Relaxed structures: In15FeP16

A second Fe atom was put on In sites at different distances from the first, in Fe-doped InP. All runs used one cell of 32 atoms, in which the atoms and the lattice relaxed.

In15FeP16 (I-43m), spin-polarized, relaxed in HSE06:
{"group": "I-43m", "cell": {"a": 11.746}, "sites": [["Fe", "2a", 0, 0, 0], ["In", "6b", 0, 0, 0.5], ["In", "24g", 0.0001, 0.2478, 0.2478], ["P", "8c", 0.1176, 0.1176, 0.1176], ["P", "24g", 0.1247, 0.3741, 0.3741]]}

In15FeP16 (I-43m), spin-polarized, relaxed in PBEsol:
{"group": "I-43m", "cell": {"a": 11.666}, "sites": [["Fe", "2a", 0, 0, 0], ["In", "6b", 0, 0, 0.5], ["In", "24g", 0.0015, 0.2464, 0.2464], ["P", "8c", 0.1128, 0.1128, 0.1128], ["P", "24g", 0.1252, 0.3739, 0.3739]]}

In15FeP16 (I-43m), spin-polarized, relaxed in r2SCAN:
{"group": "I-43m", "cell": {"a": 11.749}, "sites": [["Fe", "2a", 0, 0, 0], ["In", "6b", 0, 0, 0.5], ["In", "24g", 0.0005, 0.2475, 0.2475], ["P", "8c", 0.1164, 0.1164, 0.1164], ["P", "24g", 0.1248, 0.374, 0.374]]}

In15FeP16 (I-43m), spin-polarized, relaxed in r2SCAN+rVV10:
{"group": "I-43m", "cell": {"a": 11.707}, "sites": [["Fe", "2a", 0, 0, 0], ["In", "6b", 0, 0, 0.5], ["In", "24g", 0.0006, 0.2475, 0.2475], ["P", "8c", 0.1163, 0.1163, 0.1163], ["P", "24g", 0.1248, 0.374, 0.374]]}

In7FeP8 (Fmm2), close pair, relaxed in HSE06:
{"group": "Fmm2", "cell": {"a": 16.327, "b": 16.501, "c": 11.489}, "sites": [["Fe", "8c", 0, 0.1223, 0.8659], ["In", "8c", 0, 0.1259, 0.3768], ["In", "8d", 0.1201, 0, 0.1132], ["In", "8d", 0.1219, 0, 0.6371], ["In", "16e", 0.1202, 0.2486, 0.1245], ["In", "16e", 0.245, 0.1251, 0.8753], ["P", "4a", 0, 0, 0.2506], ["P", "4a", 0, 0, 0.7872], ["P", "8b", 0.25, 0.25, 0.2463], ["P", "8c", 0, 0.2389, 0.7672], ["P", "8d", 0.2455, 0, 0.2477], ["P", "16e", 0.107, 0.1262, 0.9846], ["P", "16e", 0.1268, 0.1235, 0.504]]}

In7FeP8 (Fmm2), close pair, relaxed in PBEsol:
{"group": "Fmm2", "cell": {"a": 16.228, "b": 16.402, "c": 11.429}, "sites": [["Fe", "8c", 0, 0.1217, 0.8667], ["In", "8c", 0, 0.1273, 0.3745], ["In", "8d", 0.1193, 0, 0.6402], ["In", "8d", 0.121, 0, 0.1123], ["In", "16e", 0.1197, 0.2479, 0.1236], ["In", "16e", 0.2453, 0.125, 0.876], ["P", "4a", 0, 0, 0.2494], ["P", "4a", 0, 0, 0.7965], ["P", "8b", 0.25, 0.25, 0.2461], ["P", "8c", 0, 0.2355, 0.7682], ["P", "8d", 0.2459, 0, 0.2477], ["P", "16e", 0.1048, 0.126, 0.9817], ["P", "16e", 0.1262, 0.123, 0.5044]]}

In7FeP8 (Fmm2), close pair, relaxed in r2SCAN:
{"group": "Fmm2", "cell": {"a": 16.329, "b": 16.504, "c": 11.494}, "sites": [["Fe", "8c", 0, 0.122, 0.8671], ["In", "8c", 0, 0.1268, 0.3753], ["In", "8d", 0.1204, 0, 0.1129], ["In", "8d", 0.1206, 0, 0.6385], ["In", "16e", 0.12, 0.2485, 0.1241], ["In", "16e", 0.2452, 0.125, 0.8754], ["P", "4a", 0, 0, 0.2502], ["P", "4a", 0, 0, 0.7917], ["P", "8b", 0.25, 0.25, 0.2461], ["P", "8c", 0, 0.2368, 0.7677], ["P", "8d", 0.2458, 0, 0.2476], ["P", "16e", 0.1061, 0.1262, 0.9834], ["P", "16e", 0.1265, 0.1232, 0.504]]}

In7FeP8 (Fmm2), close pair, relaxed in r2SCAN+rVV10:
{"group": "Fmm2", "cell": {"a": 16.269, "b": 16.448, "c": 11.45}, "sites": [["Fe", "8c", 0, 0.122, 0.8667], ["In", "8c", 0, 0.1267, 0.3752], ["In", "8d", 0.1203, 0, 0.6388], ["In", "8d", 0.1207, 0, 0.1127], ["In", "16e", 0.12, 0.2483, 0.124], ["In", "16e", 0.2452, 0.1251, 0.8757], ["P", "4a", 0, 0, 0.2498], ["P", "4a", 0, 0, 0.7918], ["P", "8b", 0.25, 0.25, 0.2461], ["P", "8c", 0, 0.2369, 0.7678], ["P", "8d", 0.2457, 0, 0.2476], ["P", "16e", 0.106, 0.1262, 0.9833], ["P", "16e", 0.1264, 0.1232, 0.5042]]}

In7FeP8 (P-4m2), far pair, spin-polarized, relaxed in HSE06:
{"group": "P-4m2", "cell": {"a": 8.276, "c": 5.831}, "sites": [["Fe", "1a", 0, 0, 0], ["In", "1b", 0.5, 0.5, 0], ["In", "2g", 0, 0.5, 0.9991], ["In", "4i", 0.2455, 0.2455, 0.5], ["P", "4j", 0, 0.237, 0.7659], ["P", "4k", 0.2487, 0.5, 0.254]]}

In7FeP8 (P-4m2), far pair, spin-polarized, relaxed in PBEsol:
{"group": "P-4m2", "cell": {"a": 8.211, "c": 5.767}, "sites": [["Fe", "1a", 0, 0, 0], ["In", "1b", 0.5, 0.5, 0], ["In", "2g", 0, 0.5, 0.9927], ["In", "4i", 0.243, 0.243, 0.5], ["P", "4j", 0, 0.2283, 0.7743], ["P", "4k", 0.2474, 0.5, 0.2548]]}

In7FeP8 (P-4m2), far pair, spin-polarized, relaxed in r2SCAN:
{"group": "P-4m2", "cell": {"a": 8.276, "c": 5.826}, "sites": [["Fe", "1a", 0, 0, 0], ["In", "1b", 0.5, 0.5, 0], ["In", "2g", 0, 0.5, 0.9976], ["In", "4i", 0.2448, 0.2448, 0.5], ["P", "4j", 0, 0.2348, 0.7681], ["P", "4k", 0.2483, 0.5, 0.2542]]}

In7FeP8 (P-4m2), far pair, spin-polarized, relaxed in r2SCAN+rVV10:
{"group": "P-4m2", "cell": {"a": 8.247, "c": 5.804}, "sites": [["Fe", "1a", 0, 0, 0], ["In", "1b", 0.5, 0.5, 0], ["In", "2g", 0, 0.5, 0.9971], ["In", "4i", 0.2447, 0.2447, 0.5], ["P", "4j", 0, 0.2346, 0.7683], ["P", "4k", 0.2483, 0.5, 0.2542]]}
